Relaxed structures: ScGaAlInO6

In ScGaAlInO6, every Ga atom was replaced by Y, Lu or Bi. Each began in the structure of ScGaAlInO6, and the atoms and the lattice relaxed within its symmetry.

ScLuAlInO6 (R3), held on the lattice of ScGaAlInO6, relaxed in PBE (VASP):
{"group": "R3", "cell": {"a": 5.17, "c": 15.365}, "sites": [["Al", "3a", 0, 0, 0.3167], ["In", "3a", 0, 0, 0.5029], ["Lu", "3a", 0, 0, 0.9863], ["O", "9b", 0.0432, 0.7056, 0.2623], ["O", "9b", 0.0492, 0.3629, 0.0695], ["Sc", "3a", 0, 0, 0.6987]]}
